Relaxed structures: MgCd2SnO4

In MgCd2SnO4, every O atom was replaced by S or Se. Each began in the structure of MgCd2SnO4, and the atoms and the lattice relaxed within its symmetry.

MgCd2SnO4 (Imm2), unstable to distortion according to a learned potential, relaxed in r2SCAN+rVV10 (VASP):
{"group": "Imm2", "cell": {"a": 5.673, "b": 5.831, "c": 7.738}, "sites": [["Cd", "2a", 0, 0, 0.143], ["Cd", "2b", 0, 0.5, 0.8231], ["Mg", "2a", 0, 0, 0.6911], ["O", "8e", 0.2448, 0.2727, 0.2431], ["Sn", "2b", 0, 0.5, 0.3702]]}

MgCd2SnO4 (Imm2), unstable to distortion according to a learned potential, relaxed in rev-vdW-DF2 (VASP):
{"group": "Imm2", "cell": {"a": 5.733, "b": 5.868, "c": 7.887}, "sites": [["Cd", "2a", 0, 0, 0.1467], ["Cd", "2b", 0, 0.5, 0.8235], ["Mg", "2a", 0, 0, 0.6924], ["O", "8e", 0.2457, 0.2716, 0.2419], ["Sn", "2b", 0, 0.5, 0.3698]]}

MgCd2SnO4 (Imm2), unstable to distortion according to a learned potential, relaxed in vdW-DF (SIESTA) (doubtful: it relaxed to a cell whose proportions differ from the given one's by over 8%):
{"group": "Imm2", "cell": {"a": 5.911, "b": 6.011, "c": 8.629}, "sites": [["Cd", "2a", 0, 0, 0.8365], ["Cd", "2b", 0, 0.5, 0.1873], ["Mg", "2a", 0, 0, 0.301], ["O", "8e", 0.2489, 0.2706, 0.7595], ["Sn", "2b", 0, 0.5, 0.6371]]}

MgCd2SnS4 (Imm2), unstable to distortion according to a learned potential, relaxed in rev-vdW-DF2 (VASP):
{"group": "Imm2", "cell": {"a": 7.067, "b": 7.081, "c": 8.003}, "sites": [["Cd", "2a", 0, 0, 0.8346], ["Cd", "2b", 0, 0.5, 0.6858], ["Mg", "2a", 0, 0, 0.3187], ["S", "8e", 0.241, 0.2506, 0.2638], ["Sn", "2b", 0, 0.5, 0.1059]]}

MgCd2SnSe4 (Imm2), unstable to distortion according to a learned potential, relaxed in rev-vdW-DF2 (VASP):
{"group": "Imm2", "cell": {"a": 7.388, "b": 7.393, "c": 8.061}, "sites": [["Cd", "2a", 0, 0, 0.8556], ["Cd", "2b", 0, 0.5, 0.6763], ["Mg", "2a", 0, 0, 0.3281], ["Se", "8e", 0.2428, 0.251, 0.2612], ["Sn", "2b", 0, 0.5, 0.0952]]}

MgCd2SnSe4 (Imm2), unstable to distortion according to a learned potential, relaxed in vdW-DF (SIESTA):
{"group": "Imm2", "cell": {"a": 7.63, "b": 7.639, "c": 8.986}, "sites": [["Cd", "2a", 0, 0, 0.8339], ["Cd", "2b", 0, 0.5, 0.6851], ["Mg", "2a", 0, 0, 0.3181], ["Se", "8e", 0.2427, 0.2491, 0.2636], ["Sn", "2b", 0, 0.5, 0.1087]]}
